Hexagonal InVP2Br2 from first principles

InVP2Br2 was built from InVP2I2 (P-6m2; itself made from WSe2 by substitution) by replacing I by Br.

Method
Structure relaxed by PBE+D3(BJ) in the program GPAW.

Computing times, on virtual CPUs of a shared server
Method | k-points | One run
PBE+D3(BJ) (GPAW) | 12×12×3 | 1.7 min on 2 CPUs
SCAN (VASP) | 12×12×3 | not given
One run is the wall time to compute the 6-atom cell from scratch, at fixed geometry with those k-points, plus any analysis of its bands, orbitals and charges, which differs between methods.

A machine-learned potential finds that this structure, once disturbed, distorts and gains at least 70 meV per atom. The density of states is a broadened average over interpolated bands, and can be 20% or more from the value at the Fermi level itself. The formation energy's elemental references include the Br2 molecule and orthorhombic P.

Structure
The crystal is hexagonal (P-6m2). Its primitive cell in fractional coordinates:
a, b, c = 3.67, 3.67, 11.747 Å; α, β, γ = 90°, 90°, 120°
P 0.3333 0.6667 0.5955
P 0.3333 0.6667 0.4045
V 0.6667 0.3333 0.5
In 0.3333 0.6667 0
Br 0.6667 0.3333 0.1703
Br 0.6667 0.3333 0.8297

Stability
At 0 K, local-orbital vdW-DF-cx in the program SIESTA finds a vibration that is very soft or unstable.

Properties
Method | Formation energy (eV/atom) | Volume per atom (Å³) | Density of states at E_F (states/eV per atom)
PBE+D3(BJ) | −0.395 | 22.83 | 0.58

It has no band gap in PBE+D3(BJ), and the states at the Fermi level are mainly V d and Br p.